Relaxed structures: P

Biaxial strain was applied to pure P in the (001) plane. Positive strain is tensile. The atoms and the rest of the lattice relaxed, so that the only stress is the imposed one.

P (Amm2), relaxed in rev-vdW-DF2 (Quantum ESPRESSO):
{"group": "Amm2", "cell": {"a": 3.268, "b": 9.756, "c": 7.843}, "sites": [["P", "2a", 0, 0, 0.9596], ["P", "2b", 0.5, 0, 0.1409], ["P", "4d", 0, 0.1214, 0.4922], ["P", "4e", 0.5, 0.1833, 0.3165]]}

P (Amm2), relaxed in r2SCAN+D4 (VASP):
{"group": "Amm2", "cell": {"a": 3.243, "b": 9.985, "c": 7.916}, "sites": [["P", "2a", 0, 0, 0.967], ["P", "2b", 0.5, 0, 0.1421], ["P", "4d", 0, 0.1169, 0.4873], ["P", "4e", 0.5, 0.1749, 0.3171]]}

P (Amm2), relaxed in LDA (SIESTA):
{"group": "Amm2", "cell": {"a": 3.245, "b": 9.273, "c": 7.541}, "sites": [["P", "2a", 0, 0, 0.9497], ["P", "2b", 0.5, 0, 0.1392], ["P", "4d", 0, 0.1271, 0.4984], ["P", "4e", 0.5, 0.1942, 0.3161]]}

P (Amm2), -2% biaxial strain in the (001) plane, relaxed in r2SCAN+D3(BJ) (VASP):
{"group": "Amm2", "cell": {"a": 3.176, "b": 9.74, "c": 7.968}, "sites": [["P", "2a", 0, 0, 0.967], ["P", "2b", 0.5, 0, 0.1429], ["P", "4d", 0, 0.1198, 0.4872], ["P", "4e", 0.5, 0.1796, 0.3167]]}

P (Amm2), -2% biaxial strain in the (001) plane, relaxed in rev-vdW-DF2 (Quantum ESPRESSO):
{"group": "Amm2", "cell": {"a": 3.203, "b": 9.567, "c": 7.981}, "sites": [["P", "2a", 0, 0, 0.963], ["P", "2b", 0.5, 0, 0.1431], ["P", "4d", 0, 0.1239, 0.4899], ["P", "4e", 0.5, 0.1873, 0.3159]]}

P (Amm2), -2% biaxial strain in the (001) plane, relaxed in LDA (SIESTA):
{"group": "Amm2", "cell": {"a": 3.18, "b": 9.099, "c": 7.618}, "sites": [["P", "2a", 0, 0, 0.9498], ["P", "2b", 0.5, 0, 0.1403], ["P", "4d", 0, 0.1291, 0.498], ["P", "4e", 0.5, 0.1985, 0.3158]]}

P (Amm2), -1% biaxial strain in the (001) plane, relaxed in r2SCAN+D3(BJ) (VASP):
{"group": "Amm2", "cell": {"a": 3.209, "b": 9.839, "c": 7.904}, "sites": [["P", "2a", 0, 0, 0.9655], ["P", "2b", 0.5, 0, 0.1419], ["P", "4d", 0, 0.1186, 0.4882], ["P", "4e", 0.5, 0.1776, 0.317]]}

P (Amm2), -1% biaxial strain in the (001) plane, relaxed in rev-vdW-DF2 (Quantum ESPRESSO):
{"group": "Amm2", "cell": {"a": 3.236, "b": 9.664, "c": 7.909}, "sites": [["P", "2a", 0, 0, 0.9612], ["P", "2b", 0.5, 0, 0.1419], ["P", "4d", 0, 0.1226, 0.4911], ["P", "4e", 0.5, 0.1852, 0.3162]]}

P (Amm2), -1% biaxial strain in the (001) plane, relaxed in LDA (SIESTA):
{"group": "Amm2", "cell": {"a": 3.212, "b": 9.191, "c": 7.591}, "sites": [["P", "2a", 0, 0, 0.9507], ["P", "2b", 0.5, 0, 0.1402], ["P", "4d", 0, 0.1282, 0.4977], ["P", "4e", 0.5, 0.1962, 0.3158]]}

P (Amm2), +1% biaxial strain in the (001) plane, relaxed in r2SCAN+D3(BJ) (VASP):
{"group": "Amm2", "cell": {"a": 3.273, "b": 10.038, "c": 7.803}, "sites": [["P", "2a", 0, 0, 0.9636], ["P", "2b", 0.5, 0, 0.1405], ["P", "4d", 0, 0.1161, 0.4894], ["P", "4e", 0.5, 0.1739, 0.3175]]}

P (Amm2), +1% biaxial strain in the (001) plane, relaxed in rev-vdW-DF2 (Quantum ESPRESSO):
{"group": "Amm2", "cell": {"a": 3.301, "b": 9.86, "c": 7.794}, "sites": [["P", "2a", 0, 0, 0.9587], ["P", "2b", 0.5, 0, 0.1401], ["P", "4d", 0, 0.1201, 0.4928], ["P", "4e", 0.5, 0.1813, 0.3167]]}

P (Amm2), +1% biaxial strain in the (001) plane, relaxed in LDA (SIESTA):
{"group": "Amm2", "cell": {"a": 3.277, "b": 9.377, "c": 7.49}, "sites": [["P", "2a", 0, 0, 0.9489], ["P", "2b", 0.5, 0, 0.1386], ["P", "4d", 0, 0.1258, 0.499], ["P", "4e", 0.5, 0.1917, 0.3162]]}

P (Amm2), +2% biaxial strain in the (001) plane, relaxed in r2SCAN+D3(BJ) (VASP):
{"group": "Amm2", "cell": {"a": 3.306, "b": 10.137, "c": 7.761}, "sites": [["P", "2a", 0, 0, 0.9631], ["P", "2b", 0.5, 0, 0.14], ["P", "4d", 0, 0.1149, 0.4897], ["P", "4e", 0.5, 0.1721, 0.3176]]}

P (Amm2), +2% biaxial strain in the (001) plane, relaxed in rev-vdW-DF2 (Quantum ESPRESSO):
{"group": "Amm2", "cell": {"a": 3.334, "b": 9.957, "c": 7.746}, "sites": [["P", "2a", 0, 0, 0.9578], ["P", "2b", 0.5, 0, 0.1395], ["P", "4d", 0, 0.1188, 0.4934], ["P", "4e", 0.5, 0.1794, 0.3169]]}

P (Amm2), +2% biaxial strain in the (001) plane, relaxed in r2SCAN+D4 (VASP):
{"group": "Amm2", "cell": {"a": 3.308, "b": 10.187, "c": 7.812}, "sites": [["P", "2a", 0, 0, 0.9651], ["P", "2b", 0.5, 0, 0.1408], ["P", "4d", 0, 0.1144, 0.4885], ["P", "4e", 0.5, 0.1712, 0.3174]]}

P (Amm2), +2% biaxial strain in the (001) plane, relaxed in LDA (SIESTA):
{"group": "Amm2", "cell": {"a": 3.31, "b": 9.47, "c": 7.44}, "sites": [["P", "2a", 0, 0, 0.9479], ["P", "2b", 0.5, 0, 0.1377], ["P", "4d", 0, 0.1246, 0.4997], ["P", "4e", 0.5, 0.1897, 0.3164]]}

P (Amm2), +2% biaxial strain in the (001) plane, other dimensions held, relaxed in r2SCAN+D3(BJ) (VASP):
{"group": "Amm2", "cell": {"a": 3.306, "b": 10.137, "c": 7.85}, "sites": [["P", "2a", 0, 0, 0.9664], ["P", "2b", 0.5, 0, 0.1414], ["P", "4d", 0, 0.1149, 0.4876], ["P", "4e", 0.5, 0.1721, 0.3174]]}

P (Amm2), +2% biaxial strain in the (001) plane, other dimensions held, relaxed in rev-vdW-DF2 (Quantum ESPRESSO):
{"group": "Amm2", "cell": {"a": 3.334, "b": 9.957, "c": 7.847}, "sites": [["P", "2a", 0, 0, 0.9617], ["P", "2b", 0.5, 0, 0.1411], ["P", "4d", 0, 0.1188, 0.4909], ["P", "4e", 0.5, 0.1793, 0.3166]]}

P (Amm2), +2% biaxial strain in the (001) plane, other dimensions held, relaxed in LDA (SIESTA):
{"group": "Amm2", "cell": {"a": 3.31, "b": 9.47, "c": 7.535}, "sites": [["P", "2a", 0, 0, 0.9516], ["P", "2b", 0.5, 0, 0.1391], ["P", "4d", 0, 0.1246, 0.4973], ["P", "4e", 0.5, 0.1896, 0.3162]]}
